Relaxed structures: TiTa2NbCo8

The amount of Al in TiTa2NbCo8 was varied, by putting it in place of one Co atom (site 1 of 4) in cells of 36 and 12 atoms. In each cell the atoms and the lattice relaxed.

TiTa2NbCo8 (P3m1), spin-polarized, relaxed in PBEsol (VASP):
{"group": "P3m1", "cell": {"a": 4.686, "c": 7.615}, "sites": [["Co", "1b", "1/3", "2/3", 0.4987], ["Co", "1b", "1/3", "2/3", 0.9988], ["Co", "3d", 0.1645, 0.3291, 0.2487], ["Co", "3d", 0.5018, 0.0036, 0.7508], ["Nb", "1a", 0, 0, 0.5711], ["Ta", "1c", "2/3", "1/3", 0.0619], ["Ta", "1c", "2/3", "1/3", 0.4338], ["Ti", "1a", 0, 0, 0.9373]]}

Al substituting for Co (site 1 of 4) in TiTa2NbCo8 (P3m1), 4.17% Al, spin-polarized, relaxed in PBEsol (VASP):
{"group": "P31m", "cell": {"a": 8.158, "c": 7.598}, "sites": [["Al", "1a", 0, 0, 0.4988], ["Co", "1a", 0, 0, 0.9986], ["Co", "2b", "1/3", "2/3", 0.4989], ["Co", "2b", "1/3", "2/3", 0.9988], ["Co", "3c", 0, 0.1702, 0.7542], ["Co", "3c", 0, 0.8291, 0.2454], ["Co", "6d", 0.1647, 0.6662, 0.2487], ["Co", "6d", 0.1649, 0.4987, 0.7503], ["Nb", "3c", 0, 0.6634, 0.572], ["Ta", "3c", 0, 0.3312, 0.0584], ["Ta", "3c", 0, 0.339, 0.4324], ["Ti", "3c", 0, 0.6656, 0.9419]]}

Al substituting for Co (site 1 of 4) in TiTa2NbCo8 (P3m1), 12.5% Al, spin-polarized, relaxed in PBEsol (VASP):
12
Lattice="4.7551 0 0 -2.3775 4.118 0 0 0 7.5883" pbc="T T T"
Ta 2.378 1.373 0.348
Co 0 1.346 1.874
Co -1.211 3.445 1.874
Co 1.211 3.445 1.874
Ta 2.378 1.373 3.207
Al 0 2.745 3.784
Nb 0 0 4.409
Co 2.378 0.022 5.706
Co 1.208 2.048 5.706
Co 3.547 2.048 5.706
Ti 0 0 7.261
Co 0 2.745 7.576
